Trigonal InScO3 from first principles

InScO3 was modelled from InAlO3 (R3; itself made from Al2O3 by substitution) by replacing Al by Sc.

The geometry is from PBEsol (VASP, 520 eV cutoff) under symmetry constraints. Single-point runs followed with MS2 (GPAW). Values from the machine-learned potential MACE-MPA-0 follow a separate relaxation.

Computing times, on virtual CPUs of a shared server
Method | k-points | One run
PBEsol (VASP) | 7×7×7 | not given
MS2 (GPAW) | 7×7×7 | 13 min on 8 CPUs
MACE-MPA-0 | n/a | under 1 s on 1 CPU
One run is the wall time to compute the 10-atom cell from scratch, at fixed geometry with those k-points, plus any analysis of its bands, orbitals and charges, which differs between methods.

Band gap (eV): PBEsol gives 3.00, MS2 gives 3.31
Formation energy (eV/atom): PBEsol gives −2.562, MACE-MPA-0 gives −2.621
Volume per atom (Å³): PBEsol gives 12.88, MACE-MPA-0 gives 13.35
Bulk modulus (GPa): MACE-MPA-0 gives 129
Harmonic-mean electron mass (m_e): PBEsol gives 0.407
Shear modulus (GPa): MACE-MPA-0 gives 65
Highest TO phonon at Γ (cm⁻¹): MACE-MPA-0 gives 587

In PBEsol the gap is indirect; the valence edge is mainly O p.

At 0 K, local-orbital PBE in the program CP2K finds no imaginary vibration at the zone centre.

{"space_group": "R3 (No. 146, hexagonal axes)", "abc_angstrom": [5.445, 5.445, 15.048], "angles": [90, 90, 120], "sites": [["O", "9b", 0.023, 0.638, 0.2623], ["O", "9b", 0.033, 0.3502, 0.0727], ["Sc", "3a", 0, 0, 0.002], ["Sc", "3a", 0, 0, 0.6993], ["In", "3a", 0, 0, 0.4981], ["In", "3a", 0, 0, 0.2957]]}

Sc has 6 O at 2.04 to 2.25 Å; In has 6 O at 2.10 to 2.36 Å.